Relaxed structures: BaSr2SnO

Superlattices of BaSr2SnO and BaCa2SnO were built with (100) interfaces. Each has n planes of Sr and then n of Ca, and n was varied. Each stands free: its atoms and lattice relaxed, so the two kinds of layer share one in-plane lattice. The two pure crystals are given unstrained, in the same structure.

BaSr2SnO (P4/mmm), relaxed in PBEsol (VASP):
{"group": "P4/mmm", "cell": {"a": 5.163, "c": 5.296}, "sites": [["Ba", "1c", 0.5, 0.5, 0], ["O", "1d", 0.5, 0.5, 0.5], ["Sn", "1a", 0, 0, 0], ["Sr", "2e", 0, 0.5, 0.5]]}

BaSr2SnO (P4/mmm), relaxed in SG4 (VASP):
{"group": "P4/mmm", "cell": {"a": 5.172, "c": 5.299}, "sites": [["Ba", "1c", 0.5, 0.5, 0], ["O", "1d", 0.5, 0.5, 0.5], ["Sn", "1a", 0, 0, 0], ["Sr", "2e", 0, 0.5, 0.5]]}

BaSrCaSnO (Pmmm), 1 + 1 superlattice, relaxed in PBEsol (VASP):
{"group": "Pmmm", "cell": {"a": 4.906, "b": 5.184, "c": 5.267}, "sites": [["Ba", "1f", 0.5, 0.5, 0], ["Ca", "1g", 0, 0.5, 0.5], ["O", "1h", 0.5, 0.5, 0.5], ["Sn", "1a", 0, 0, 0], ["Sr", "1d", 0.5, 0, 0.5]]}

BaSrCaSnO (Pmmm), 1 + 1 superlattice, relaxed in SG4 (VASP):
{"group": "Pmmm", "cell": {"a": 4.918, "b": 5.19, "c": 5.269}, "sites": [["Ba", "1f", 0.5, 0.5, 0], ["Ca", "1g", 0, 0.5, 0.5], ["O", "1h", 0.5, 0.5, 0.5], ["Sn", "1a", 0, 0, 0], ["Sr", "1d", 0.5, 0, 0.5]]}

BaSrCaSnO (Pmm2), 2 + 2 superlattice, relaxed in PBEsol (VASP):
{"group": "Pmm2", "cell": {"a": 5.065, "b": 5.252, "c": 10.08}, "sites": [["Ba", "1c", 0.5, 0, 0.2478], ["Ba", "1c", 0.5, 0, 0.7527], ["Ca", "1b", 0, 0.5, 0.2387], ["Ca", "1d", 0.5, 0.5, 0.0031], ["O", "1d", 0.5, 0.5, 0.2378], ["O", "1d", 0.5, 0.5, 0.7649], ["Sn", "1a", 0, 0, 0.0032], ["Sn", "1a", 0, 0, 0.4966], ["Sr", "1b", 0, 0.5, 0.7598], ["Sr", "1d", 0.5, 0.5, 0.4954]]}

BaSrCaSnO (Pmm2), 2 + 2 superlattice, relaxed in SG4 (VASP):
{"group": "Pmm2", "cell": {"a": 5.071, "b": 5.254, "c": 10.101}, "sites": [["Ba", "1c", 0.5, 0, 0.2476], ["Ba", "1c", 0.5, 0, 0.7527], ["Ca", "1b", 0, 0.5, 0.2389], ["Ca", "1d", 0.5, 0.5, 0.0031], ["O", "1d", 0.5, 0.5, 0.2379], ["O", "1d", 0.5, 0.5, 0.7649], ["Sn", "1a", 0, 0, 0.0033], ["Sn", "1a", 0, 0, 0.4966], ["Sr", "1b", 0, 0.5, 0.7597], ["Sr", "1d", 0.5, 0.5, 0.4952]]}

BaSrCaSnO (Pmmm), 3 + 3 superlattice, relaxed in r2SCAN (VASP):
{"group": "Pmmm", "cell": {"a": 5.165, "b": 5.301, "c": 15.21}, "sites": [["Ba", "1b", 0.5, 0, 0], ["Ba", "2s", 0.5, 0, 0.3291], ["Ca", "1e", 0, 0.5, 0], ["Ca", "2t", 0.5, 0.5, 0.1606], ["O", "1f", 0.5, 0.5, 0], ["O", "2t", 0.5, 0.5, 0.3206], ["Sn", "1c", 0, 0, 0.5], ["Sn", "2q", 0, 0, 0.1618], ["Sr", "1h", 0.5, 0.5, 0.5], ["Sr", "2r", 0, 0.5, 0.3234]]}

BaSrCaSnO (Pmmm), 3 + 3 superlattice, relaxed in PBEsol (VASP):
{"group": "Pmmm", "cell": {"a": 5.114, "b": 5.251, "c": 14.971}, "sites": [["Ba", "1b", 0.5, 0, 0], ["Ba", "2s", 0.5, 0, 0.3295], ["Ca", "1e", 0, 0.5, 0], ["Ca", "2t", 0.5, 0.5, 0.1608], ["O", "1f", 0.5, 0.5, 0], ["O", "2t", 0.5, 0.5, 0.3209], ["Sn", "1c", 0, 0, 0.5], ["Sn", "2q", 0, 0, 0.1617], ["Sr", "1h", 0.5, 0.5, 0.5], ["Sr", "2r", 0, 0.5, 0.3235]]}

BaSrCaSnO (Pmmm), 3 + 3 superlattice, relaxed in SG4 (VASP):
{"group": "Pmmm", "cell": {"a": 5.122, "b": 5.253, "c": 15.0}, "sites": [["Ba", "1b", 0.5, 0, 0], ["Ba", "2s", 0.5, 0, 0.3294], ["Ca", "1e", 0, 0.5, 0], ["Ca", "2t", 0.5, 0.5, 0.1608], ["O", "1f", 0.5, 0.5, 0], ["O", "2t", 0.5, 0.5, 0.3209], ["Sn", "1c", 0, 0, 0.5], ["Sn", "2q", 0, 0, 0.1616], ["Sr", "1h", 0.5, 0.5, 0.5], ["Sr", "2r", 0, 0.5, 0.3236]]}

BaCa2SnO (P4/mmm), relaxed in PBEsol (VASP):
{"group": "P4/mmm", "cell": {"a": 4.935, "c": 5.209}, "sites": [["Ba", "1c", 0.5, 0.5, 0], ["Ca", "2e", 0, 0.5, 0.5], ["O", "1d", 0.5, 0.5, 0.5], ["Sn", "1a", 0, 0, 0]]}

BaCa2SnO (P4/mmm), relaxed in SG4 (VASP):
{"group": "P4/mmm", "cell": {"a": 4.943, "c": 5.211}, "sites": [["Ba", "1c", 0.5, 0.5, 0], ["Ca", "2e", 0, 0.5, 0.5], ["O", "1d", 0.5, 0.5, 0.5], ["Sn", "1a", 0, 0, 0]]}
